Relaxed structures: TiTaMo2

Films of TiTaMo2 with (001) faces were cut to different thicknesses. Each has the bulk's composition, and bare surfaces. Indices refer to the conventional cell of the ordered crystal (Cmcm). On the cubic axes of the simpler crystal in which Ti and Ta aren't told apart, (001) is of the type {110}. The in-plane lattice was held at the bulk's, and all atoms relaxed.

The (001) surface of TiTaMo2 (Cmcm), 4.5 Å film, relaxed in r2SCAN:
8
Lattice="5.5048 0.0034 0 -1.8215 5.1947 0 0 0 15.2486" pbc="T T F"
Ta 2.765 1.945 6.571
Mo 0.006 1.953 6.581
Mo 1.843 4.545 6.581
Ti -0.916 4.553 6.583
Ti 4.599 0.645 8.666
Mo 1.84 0.653 8.667
Mo 3.677 3.245 8.667
Ta 0.919 3.253 8.677

The (001) surface of TiTaMo2 (Cmcm), 4.5 Å film, relaxed in PBEsol:
8
Lattice="5.4658 -0.0001 0 -1.8119 5.1568 0 0 0 15.2486" pbc="T T F"
Mo 0.001 1.932 6.613
Ta 2.739 1.932 6.563
Ti -0.906 4.515 6.576
Mo 1.832 4.515 6.613
Mo 1.822 0.642 8.635
Mo 3.653 3.225 8.635
Ti 4.56 0.642 8.672
Ta 0.915 3.225 8.685

The (001) surface of TiTaMo2 (Cmcm), 6.7 Å film, relaxed in r2SCAN:
12
Lattice="5.5048 0.0034 0 -1.8215 5.1947 0 0 0 17.4972" pbc="T T F"
Mo 0.004 1.95 6.492
Mo 1.845 4.548 6.492
Ta 2.764 1.946 6.567
Ti -0.908 4.548 6.554
Ti 4.599 0.645 8.749
Mo 1.842 0.657 8.749
Mo 3.674 3.243 8.749
Ta 0.915 3.255 8.749
Ta 2.764 1.946 10.93
Ti -0.908 4.548 10.944
Mo 0.004 1.95 11.005
Mo 1.845 4.548 11.005

The (001) surface of TiTaMo2 (Cmcm), 6.7 Å film, relaxed in PBEsol:
12
Lattice="5.4658 -0.0001 0 -1.8119 5.1568 0 0 0 17.4972" pbc="T T F"
Mo 0.001 1.931 6.527
Mo 1.833 4.516 6.527
Ta 2.742 1.93 6.572
Ti -0.905 4.514 6.557
Mo 1.825 0.648 8.749
Ti 4.565 0.639 8.749
Ta 0.908 3.23 8.749
Mo 3.648 3.22 8.749
Ta 2.742 1.93 10.925
Ti -0.905 4.514 10.941
Mo 0.001 1.931 10.97
Mo 1.833 4.516 10.97
